Relaxed structures from a DFT study of Cu on In's site in In2O3 (Ia-3); S6-symmetric In site, neutral

They can include metastable forms, forms that only their symmetry keeps from distorting, and reference structures, such as a clean host or a free molecule. Many lattices were held, and may come from another functional.

A supercell with the defect (1 Cu, 31 In and 48 O atoms, net moment 2 μB), relaxed in r2SCAN:
80
Lattice="0 0 -10.1756 0 10.1756 0 10.1756 0 0" pbc="T T T"
In 7.671 2.161 -10.151
In 2.525 2.87 -10.162
O 8.833 8.876 -9.293
O 3.682 1.352 -9.211
O 6.529 3.735 -9.204
O 1.429 6.453 -9.213
O 9.294 1.342 -8.876
O 0.965 3.682 -8.823
O 8.833 6.091 -8.755
O 6.064 6.526 -8.84
O 4.085 8.756 -8.833
O 1.299 9.293 -8.834
O 6.453 0.962 -8.746
O 3.74 4.117 -8.748
In 5.1 2.547 -7.975
In 0.025 7.671 -8.015
In 2.869 0.014 -7.651
In 8.015 10.151 -7.671
In 2.201 5.1 -7.629
In 7.295 5.096 -7.637
In 0.014 2.525 -7.306
In 5.08 7.638 -7.295
O 1.352 0.964 -6.494
O 8.84 4.112 -6.526
O 3.745 6.065 -6.512
O 9.213 8.746 -6.453
O 6.441 9.204 -6.529
O 4.117 1.427 -6.436
O 6.065 3.664 -6.431
O 0.971 6.529 -6.441
O 8.755 1.343 -6.091
O 1.427 3.74 -6.059
O 6.511 6.431 -6.064
O 3.65 8.84 -6.064
In 0 0 -5.088
In 5.088 0 -5.088
In 2.547 2.201 -5.076
In 7.638 2.881 -5.096
In 0 5.088 -5.088
In 5.088 5.088 -5.088
In 2.538 7.295 -5.08
In 7.629 7.975 -5.1
O 6.526 1.336 -4.112
O 3.664 3.745 -4.111
O 8.749 6.436 -4.117
O 1.42 8.833 -4.085
O 0.962 1.429 -3.722
O 9.204 3.646 -3.735
O 6.431 4.111 -3.664
O 4.111 6.512 -3.745
O 6.059 8.749 -3.74
O 8.823 9.211 -3.682
O 3.735 0.971 -3.646
O 1.336 6.064 -3.65
In 5.096 2.538 -2.881
In 10.162 7.651 -2.87
In 2.161 0.025 -2.505
In 2.881 5.08 -2.538
In 7.975 5.076 -2.547
In 7.306 10.162 -2.525
In 10.151 2.505 -2.16
In 5.076 7.629 -2.201
O 1.343 4.085 -1.42
O 6.436 6.059 -1.427
O 9.211 6.494 -1.352
O 3.723 9.213 -1.429
O 8.876 0.882 -1.342
O 6.091 1.42 -1.343
O 4.112 3.65 -1.336
O 0.882 8.833 -1.3
O 8.746 3.723 -0.962
O 3.646 6.441 -0.971
O 6.494 8.823 -0.964
O 1.343 1.299 -0.882
Cu 0 0 0
In 5.088 0 0
In 0 5.088 0
In 5.088 5.088 0
In 7.651 7.306 -0.014
In 2.505 8.015 -0.025

A supercell with the defect (1 Cu, 63 In and 96 O atoms, net moment 2 μB), relaxed in r2SCAN:
160
Lattice="-10.1756 -10.1756 0 -10.1756 0 -10.1756 0 -10.1756 -10.1756" pbc="T T T"
O -11.517 -11.475 -19.466
O -14.284 -13.827 -19.014
O -16.612 -16.236 -18.926
In -13.058 -15.253 -17.811
In -12.336 -10.202 -17.847
In -15.261 -12.717 -17.464
In -10.164 -7.653 -17.484
O -16.608 -14.288 -16.688
O -13.907 -11.146 -16.702
O -8.826 -9.211 -16.68
O -16.237 -18.926 -16.613
O -14.287 -16.688 -16.608
O -11.139 -11.608 -16.628
O -11.6 -8.835 -16.266
O -18.925 -16.612 -16.236
O -13.838 -13.92 -16.235
In -12.717 -17.465 -15.261
In -15.265 -15.265 -15.265
In -17.812 -13.058 -15.253
In -12.719 -12.376 -15.273
In -10.178 -10.177 -15.268
In -7.628 -7.975 -15.261
O -13.827 -19.013 -14.284
O -16.688 -16.608 -14.288
O -11.603 -13.921 -14.294
O -8.753 -11.521 -14.292
O -13.836 -8.833 -14.297
O -11.146 -16.702 -13.907
O -16.236 -13.838 -13.921
O -14.294 -11.603 -13.921
O -9.207 -8.752 -13.919
O -11.147 -6.518 -13.923
O -13.92 -16.235 -13.838
O -19.014 -14.283 -13.827
O -8.833 -14.297 -13.836
O -11.522 -11.147 -13.848
O -6.428 -9.204 -13.834
In -15.253 -17.811 -13.058
In -10.178 -12.722 -13.065
In -17.464 -15.261 -12.717
In -12.376 -15.273 -12.719
In -13.065 -10.178 -12.722
In -7.976 -10.177 -12.72
In -2.867 -10.188 -12.698
In -12.377 -5.09 -12.723
In -15.273 -12.719 -12.376
In -5.09 -12.723 -12.377
In -10.175 -7.631 -12.375
In -10.201 -17.847 -12.336
O -8.834 -16.266 -11.6
O -13.921 -14.294 -11.603
O -16.629 -11.14 -11.608
O -6.433 -11.145 -11.599
O -11.52 -9.208 -11.604
O -8.83 -6.059 -11.598
O -11.475 -19.467 -11.517
O -11.147 -13.848 -11.522
O -9.208 -11.604 -11.52
O -19.467 -11.516 -11.475
O -14.292 -8.753 -11.522
O -4.085 -8.751 -11.517
O -6.054 -6.516 -11.518
O -11.141 -3.672 -11.525
O -11.607 -16.629 -11.139
O -16.702 -13.907 -11.146
O -6.518 -13.923 -11.147
O -13.848 -11.522 -11.147
O -3.671 -11.525 -11.14
O -8.748 -8.831 -11.143
O -11.599 -6.433 -11.145
In -7.653 -17.484 -10.164
In -10.177 -15.268 -10.178
In -12.722 -13.065 -10.178
In -7.631 -12.375 -10.175
In -17.847 -12.336 -10.202
In -15.268 -10.178 -10.177
In -10.176 -10.176 -10.176
In -5.083 -10.174 -10.175
In -12.72 -7.976 -10.177
In -7.629 -7.286 -10.174
In -10.175 -5.083 -10.174
In -5.088 -5.088 -10.176
In -12.698 -2.867 -10.187
In -2.504 -8.015 -10.15
O -8.752 -13.918 -9.206
O -11.604 -11.52 -9.208
O -16.68 -8.826 -9.211
O -6.503 -8.829 -9.204
O -13.834 -6.428 -9.204
O -3.65 -6.444 -9.205
O -8.744 -3.723 -9.212
O -0.885 -8.836 -8.876
O -9.211 -16.68 -8.826
O -11.522 -14.292 -8.753
O -14.297 -13.835 -8.833
O -16.266 -11.6 -8.835
O -6.059 -11.598 -8.83
O -13.919 -9.206 -8.752
O -11.144 -8.748 -8.831
O -9.204 -6.503 -8.829
O -11.517 -4.086 -8.751
O -8.877 -0.885 -8.835
O -8.831 -11.143 -8.747
O -3.723 -9.212 -8.744
O -6.431 -6.057 -8.748
In -10.177 -12.72 -7.976
In -15.261 -7.628 -7.974
In -5.078 -7.632 -7.975
In -10.15 -2.504 -8.015
In -17.484 -10.164 -7.653
In -7.975 -15.261 -7.628
In -12.375 -10.175 -7.631
In -7.286 -10.174 -7.629
In -7.975 -5.078 -7.632
In -2.887 -5.09 -7.634
In -10.174 -7.629 -7.286
In -5.098 -2.54 -7.294
O -13.923 -11.147 -6.518
O -8.829 -9.204 -6.503
O -11.518 -6.054 -6.516
O -1.338 -6.068 -6.525
O -6.431 -4.116 -6.513
O -9.204 -13.834 -6.428
O -11.145 -11.599 -6.433
O -6.057 -8.749 -6.431
O -4.116 -6.513 -6.431
O -9.206 -3.649 -6.445
O -6.516 -11.518 -6.054
O -11.598 -8.83 -6.059
O -8.748 -6.43 -6.057
O -3.664 -3.743 -6.064
O -6.524 -1.338 -6.068
In -12.723 -12.377 -5.09
In -10.174 -10.175 -5.083
In -5.088 -10.176 -5.088
In -7.632 -7.975 -5.078
In -2.54 -7.294 -5.098
In -10.176 -5.088 -5.088
In -5.086 -5.086 -5.086
In 0 -5.088 -5.088
In -7.634 -2.887 -5.09
In -5.088 0 -5.088
O -8.751 -11.516 -4.085
O -6.513 -6.431 -4.116
O -1.426 -3.739 -4.115
O -11.525 -11.14 -3.672
O -9.212 -8.743 -3.723
O -3.743 -6.064 -3.663
O -6.064 -3.664 -3.743
O -4.115 -1.425 -3.739
O -6.445 -9.205 -3.65
In -10.188 -12.698 -2.867
In -5.09 -7.634 -2.887
In -8.015 -10.15 -2.504
In -7.294 -5.098 -2.54
O -3.739 -4.115 -1.425
O -6.067 -6.525 -1.338
O -8.835 -8.876 -0.885
In -5.088 -5.088 0
Cu 0 0 0

A supercell with the defect (1 Cu, 31 In and 48 O atoms, net moment 2 μB), relaxed in HSE06:
80
Lattice="0 0 -10.1514 0 10.1514 0 10.1514 0 0" pbc="T T T"
In 7.652 2.154 -10.129
In 2.519 2.864 -10.137
O 8.813 8.857 -9.271
O 3.675 1.35 -9.188
O 6.513 3.725 -9.18
O 1.424 6.44 -9.189
O 9.271 1.338 -8.857
O 0.964 3.675 -8.801
O 6.05 6.51 -8.818
O 4.073 8.738 -8.81
O 1.294 9.271 -8.813
O 6.44 0.962 -8.728
O 3.73 4.106 -8.729
O 8.81 6.078 -8.738
In 5.088 2.541 -7.957
In 0.022 7.652 -7.998
In 7.998 10.129 -7.652
In 2.864 0.015 -7.633
In 2.194 5.088 -7.61
In 7.276 5.084 -7.62
In 0.015 2.519 -7.287
In 5.068 7.62 -7.276
O 1.35 0.964 -6.477
O 8.818 4.101 -6.51
O 3.735 6.052 -6.495
O 6.426 9.18 -6.513
O 4.106 1.423 -6.421
O 6.052 3.656 -6.416
O 0.971 6.513 -6.426
O 9.189 8.728 -6.44
O 8.738 1.341 -6.078
O 6.495 6.417 -6.052
O 3.642 8.818 -6.05
O 1.423 3.73 -6.045
In 0 0 -5.076
In 5.076 0 -5.076
In 2.541 2.194 -5.063
In 7.62 2.875 -5.084
In 0 5.076 -5.076
In 5.076 5.076 -5.076
In 2.532 7.276 -5.068
In 7.61 7.957 -5.088
O 6.51 1.334 -4.101
O 3.656 3.735 -4.1
O 8.729 6.421 -4.106
O 1.414 8.81 -4.073
O 0.962 1.424 -3.711
O 9.18 3.639 -3.725
O 6.417 4.1 -3.656
O 4.1 6.495 -3.735
O 6.045 8.729 -3.73
O 8.801 9.188 -3.675
O 3.725 0.971 -3.639
O 1.334 6.05 -3.642
In 5.084 2.532 -2.876
In 10.137 7.632 -2.864
In 2.154 0.022 -2.499
In 2.876 5.068 -2.532
In 7.957 5.063 -2.541
In 7.287 10.137 -2.519
In 10.129 2.499 -2.154
In 5.063 7.61 -2.194
O 1.341 4.073 -1.414
O 6.421 6.045 -1.423
O 9.188 6.477 -1.35
O 3.711 9.189 -1.424
O 8.858 0.88 -1.338
O 6.078 1.414 -1.341
O 4.101 3.642 -1.334
O 0.88 8.813 -1.294
O 8.728 3.711 -0.962
O 3.639 6.426 -0.971
O 6.477 8.801 -0.964
O 1.338 1.294 -0.88
Cu 0 0 0
In 5.076 0 0
In 0 5.076 0
In 5.076 5.076 0
In 7.632 7.287 -0.015
In 2.499 7.998 -0.022

A supercell with the defect (1 Cu, 31 In and 48 O atoms, net moment 2 μB), relaxed in PBEsol:
80
Lattice="0 0 -10.1698 0 10.1698 0 10.1698 0 0" pbc="T T T"
In 2.523 2.869 -10.158
In 7.667 2.159 -10.143
O 8.832 8.87 -9.284
O 3.68 1.351 -9.205
O 6.523 3.733 -9.198
O 1.428 6.447 -9.207
O 9.284 1.338 -8.87
O 0.965 3.68 -8.819
O 8.828 6.089 -8.751
O 6.061 6.52 -8.834
O 4.081 8.751 -8.828
O 1.3 9.284 -8.832
O 6.447 0.963 -8.741
O 3.737 4.112 -8.746
In 5.096 2.545 -7.972
In 0.026 7.667 -8.011
In 8.011 10.143 -7.667
In 2.869 0.012 -7.646
In 2.198 5.096 -7.624
In 7.288 5.093 -7.633
In 0.012 2.523 -7.301
In 5.077 7.633 -7.288
O 1.351 0.965 -6.49
O 8.834 4.108 -6.52
O 3.742 6.062 -6.506
O 6.437 9.198 -6.523
O 4.112 1.424 -6.433
O 6.062 3.663 -6.427
O 0.972 6.523 -6.437
O 9.207 8.741 -6.447
O 8.751 1.341 -6.089
O 1.424 3.737 -6.058
O 6.506 6.427 -6.062
O 3.65 8.834 -6.061
In 0 0 -5.085
In 5.085 0 -5.085
In 2.545 2.198 -5.074
In 7.633 2.881 -5.093
In 0 5.085 -5.085
In 5.085 5.085 -5.085
In 2.537 7.288 -5.077
In 7.624 7.972 -5.096
O 6.52 1.336 -4.108
O 3.663 3.742 -4.108
O 8.746 6.433 -4.112
O 1.419 8.828 -4.081
O 0.963 1.428 -3.723
O 9.198 3.647 -3.733
O 6.427 4.108 -3.663
O 4.108 6.506 -3.742
O 6.058 8.746 -3.737
O 8.819 9.205 -3.68
O 3.733 0.972 -3.647
O 1.336 6.061 -3.65
In 5.093 2.537 -2.881
In 10.158 7.646 -2.869
In 2.159 0.026 -2.503
In 2.881 5.077 -2.537
In 7.972 5.074 -2.545
In 7.301 10.158 -2.523
In 10.143 2.503 -2.159
In 5.074 7.624 -2.198
O 1.341 4.081 -1.419
O 6.433 6.058 -1.424
O 9.205 6.49 -1.351
O 3.723 9.207 -1.428
O 8.87 0.885 -1.338
O 6.089 1.419 -1.341
O 4.108 3.65 -1.336
O 0.885 8.832 -1.3
O 8.741 3.723 -0.963
O 3.647 6.437 -0.972
O 6.49 8.819 -0.965
O 1.338 1.3 -0.885
Cu 0 0 0
In 5.085 0 0
In 0 5.085 0
In 5.085 5.085 0
In 7.646 7.301 -0.012
In 2.503 8.011 -0.026
